Relaxed structures: Ti2Mo2CN

Films of Ti2Mo2CN with (100) faces were cut to different thicknesses. Each has the bulk's composition, and bare surfaces. Indices refer to the conventional cell of the ordered crystal (I-4m2). The in-plane lattice was held at the bulk's, and all atoms relaxed.

The (100) surface of Ti2Mo2CN (I-4m2), 4.2 Å film, relaxed in PBEsol (Quantum ESPRESSO):
12
Lattice="8.4191 0 0 0 4.196 0 0 0 15.0999" pbc="T T F"
C 4.172 2.098 6.174
N 6.331 0 6.307
Ti 4.33 0 6.451
Ti 8.328 0 6.699
Mo 2.252 2.098 6.718
Mo 6.158 2.098 6.658
Mo 1.948 0 8.442
Mo 6.462 0 8.382
Ti 4.119 2.098 8.401
Ti 0.12 2.098 8.649
N 2.122 2.098 8.793
C 8.382 0 8.926

The (100) surface of Ti2Mo2CN (I-4m2), 6.3 Å film, relaxed in PBEsol (Quantum ESPRESSO):
18
Lattice="8.4191 0 0 0 4.196 0 0 0 17.1998" pbc="T T F"
C 4.198 2.098 6.308
N 6.342 0 6.434
Ti 8.337 0 6.547
Ti 4.329 0 6.555
Mo 2.263 2.098 6.644
Mo 6.166 2.098 6.688
Mo 1.986 0 8.6
Mo 6.357 0 8.6
C 8.38 0 8.6
Ti 0.046 2.098 8.6
N 2.091 2.098 8.6
Ti 4.167 2.098 8.6
Mo 6.166 2.098 10.511
Ti 4.329 0 10.645
Mo 2.263 2.098 10.556
Ti 8.337 0 10.653
N 6.342 0 10.766
C 4.198 2.098 10.892

The (100) surface of Ti2Mo2CN (I-4m2), 8.4 Å film, relaxed in PBEsol (Quantum ESPRESSO):
24
Lattice="8.4191 0 0 0 4.196 0 0 0 19.2996" pbc="T T F"
C 4.185 2.098 6.293
N 6.346 0 6.432
Ti 4.329 0 6.552
Ti 8.336 0 6.551
Mo 2.252 2.098 6.651
Mo 6.169 2.098 6.7
Mo 1.998 0 8.525
Mo 6.38 0 8.592
C 8.395 0 8.602
Ti 0.061 2.098 8.629
N 2.104 2.098 8.63
Ti 4.169 2.098 8.595
Ti 4.27 0 10.671
N 6.313 0 10.669
Ti 8.378 0 10.704
Mo 2.171 2.098 10.707
C 4.185 2.098 10.697
Mo 6.208 2.098 10.775
Mo 1.96 0 12.6
Mo 6.461 0 12.649
Ti 0.119 2.098 12.748
Ti 4.127 2.098 12.749
N 2.136 2.098 12.868
C 8.395 0 13.007
